Relaxed structures: Sr2ZrTiO6

In Sr2ZrTiO6, every Sr atom was replaced by Mg, Ca or Pb. Each began in the structure of Sr2ZrTiO6, and the atoms and the lattice relaxed within its symmetry.

Mg2ZrTiO6 (P4/mmm), unstable to distortion according to a learned potential, relaxed in PBEsol:
{"group": "P4/mmm", "cell": {"a": 3.964, "c": 7.856}, "sites": [["Mg", "2h", 0.5, 0.5, 0.2176], ["O", "2e", 0, 0.5, 0.5], ["O", "2f", 0, 0.5, 0], ["O", "2g", 0, 0, 0.236], ["Ti", "1a", 0, 0, 0], ["Zr", "1b", 0, 0, 0.5]]}

Ca2ZrTiO6 (P4/mmm), unstable to distortion according to a learned potential, relaxed in PBEsol:
{"group": "P4/mmm", "cell": {"a": 3.992, "c": 7.918}, "sites": [["Ca", "2h", 0.5, 0.5, 0.2305], ["O", "2e", 0, 0.5, 0.5], ["O", "2f", 0, 0.5, 0], ["O", "2g", 0, 0, 0.2376], ["Ti", "1a", 0, 0, 0], ["Zr", "1b", 0, 0, 0.5]]}

Ca2ZrTiO6 (P4/mmm), held on the lattice of Sr2ZrTiO6, relaxed in PBEsol:
{"group": "P4/mmm", "cell": {"a": 4.031, "c": 7.994}, "sites": [["Ca", "2h", 0.5, 0.5, 0.2292], ["O", "2e", 0, 0.5, 0.5], ["O", "2f", 0, 0.5, 0], ["O", "2g", 0, 0, 0.2371], ["Ti", "1a", 0, 0, 0], ["Zr", "1b", 0, 0, 0.5]]}
